Relaxed structures: CuFeSe2

Films of CuFeSe2 with (11-20) faces were cut to different thicknesses. Each has the bulk's composition, and bare surfaces. The in-plane lattice was held at the bulk's, and all atoms relaxed.

The (11-20) surface of CuFeSe2 (P3m1), 3.9 Å film, spin-polarized, relaxed in PBE (GPAW) (doubtful):
8
Lattice="6.5314 0 0 0 6.7869 0 0 0 14.9588" pbc="T T F"
Se 1.049 5.413 6.18
Se 4.265 1.238 6.786
Cu 0.095 0.538 7.214
Fe 2.756 2.991 7.508
Fe 2.756 6.384 7.451
Cu 0.095 3.932 7.744
Se 4.265 4.632 8.173
Se 1.049 2.02 8.778

The (11-20) surface of CuFeSe2 (P3m1), 5.9 Å film, spin-polarized, relaxed in PBE (GPAW):
12
Lattice="6.5314 0 0 0 6.7869 0 0 0 16.9175" pbc="T T F"
Se 0.861 5.46 6.181
Se 4.325 1.057 6.597
Cu 0.186 0.702 7.09
Fe 2.782 6.222 7.255
Fe 2.951 1.549 8.459
Se 0.807 2.521 8.459
Se 4.15 4.727 8.459
Cu 0.275 5.042 8.459
Fe 2.782 6.222 9.662
Cu 0.186 0.702 9.828
Se 4.325 1.057 10.321
Se 0.861 5.46 10.737
